Computed properties of Ga2AsPS6Se2 (P1)

This crystal was built from GaAsS3Se (P1) by replacing 50% of the As by P in an ordered pattern.

r2SCAN: meta-GGA DFT (our DFT code), gave the structure
HSE06: hybrid DFT (our DFT code), at the r2SCAN geometry
PBEsol: plane-wave DFT (our DFT code), relaxed for itself

Computing times, on virtual CPUs of a shared Intel Xeon server
Method | k-points | One run
r2SCAN (our DFT code) | 4×4×3 | 3.3 min on 1 CPU
PBEsol (our DFT code) | 4×4×3 | 98 s on 1 CPU
r2SCAN+D3(BJ) (our DFT code) | 4×4×3 | 1.7 min on 1 CPU
MGGAC (VASP) | 4×4×3 | not given
HSE06 (our DFT code) | 2×2×2 | 70 s on 1 CPU
M06-SX (VASP) | 2×2×2 | not given
One run is the wall time to compute the 12-atom cell from scratch, at fixed geometry with those k-points, plus any analysis of its bands, orbitals and charges, which differs between methods.

The formation energy's elemental references include orthorhombic P and the S8 molecule.

Band gap (eV): r2SCAN gives 1.86, HSE06 gives 2.56, PBEsol gives 1.28
Formation energy (eV/atom): r2SCAN gives −0.421, PBEsol gives −0.319
Volume per atom (Å³): r2SCAN gives 24.55, PBEsol gives 23.49
Mean static permittivity: r2SCAN gives 8.4, PBEsol gives 10.3
Bulk modulus (GPa): PBEsol gives 22
Harmonic-mean electron mass (m_e): r2SCAN gives 0.946, PBEsol gives 0.725

In r2SCAN the gap is indirect; the valence edge is mainly Se p and S p; the conduction edge is mainly S p and As s.

At 0 K, r2SCAN finds no imaginary vibration at the zone centre.

The crystal is triclinic (P1). Its primitive cell in POSCAR format:
Ga2AsPS6Se2
1.0
-2.8186 -2.7621 4.5276
2.8283 3.0005 4.5165
-5.6575 5.765 -0.008
S Ga P As Se
6 2 1 1 2
Direct
0.6232 0.126 0.9813
0.1273 0.6237 0.4672
0.6606 0.6108 0.2521
0.1339 0.1081 0.7546
0.1178 0.6307 0.0336
0.6219 0.1274 0.5192
0.9966 0.0027 0.005
0.5032 0.4964 0.4946
0.9995 0.5121 0.2526
0.4937 0.0034 0.7523
0.6058 0.6267 0.7595
0.1047 0.1527 0.2623